Orthorhombic MnFeCo from first principles

MnFeCo was derived from MnFe2 (Fmmm; itself made from Fe by substitution) by making a 1 + 1 superlattice of Fe and Co (010) planes ({110} on the underlying cubic axes).

PBEsol: plane-wave DFT (VASP), gave the structure
PET-OMat-S: machine-learned potential, relaxed for itself
SCAN: meta-GGA DFT (VASP), at the PBEsol geometry

Computing times, on virtual CPUs of a shared Intel Xeon server
Method | k-points | One run
PBEsol (VASP) | 13×9×13 | 3.1 min on 8 CPUs
SCAN (VASP) | 13×9×13 | 63 min on 8 CPUs
PET-OMat-S | n/a | under 1 s on 1 CPU
One run is the wall time to compute the 6-atom cell from scratch, at fixed geometry with those k-points, plus any analysis of its bands, orbitals and charges, which differs between methods.

The formation energy's elemental references include antiferromagnetic fcc Mn. The density of states is a broadened average over interpolated bands, and can be 20% or more from the value at the Fermi level itself. The spins were started parallel, and another order may lie lower.

Property | PBEsol | PET-OMat-S | SCAN
Formation energy (eV/atom) | 0.082 | 0.042 | n/a
Spin moment per atom (μB) | 1.78 | n/a | 1.88
Volume per atom (Å³) | 10.83 | 11.37 | n/a
Bulk modulus (GPa) | n/a | 165 | n/a
Density of states within 0.4 eV of E_F (states/eV per atom) | 1.30 | n/a | 0.59

It has no band gap in PBEsol, and the states at the Fermi level are mainly Mn d and Co d.

At 0 K, PET-OMat-S finds no imaginary vibration in a supercell of 24 atoms. In PBEsol it is unstable against its elements.

data_MnFeCo
_symmetry_space_group_name_H-M 'Cmmm'
_symmetry_Int_Tables_number 65
_cell_length_a 2.756
_cell_length_b 11.954
_cell_length_c 3.943
_cell_angle_alpha 90
_cell_angle_beta 90
_cell_angle_gamma 90
loop_
_atom_site_label
_atom_site_fract_x
_atom_site_fract_y
_atom_site_fract_z
Mn1 0 0 0
Mn2 0 0.5 0.5
Co1 0 0.3336 0
Fe1 0 0.1663 0.5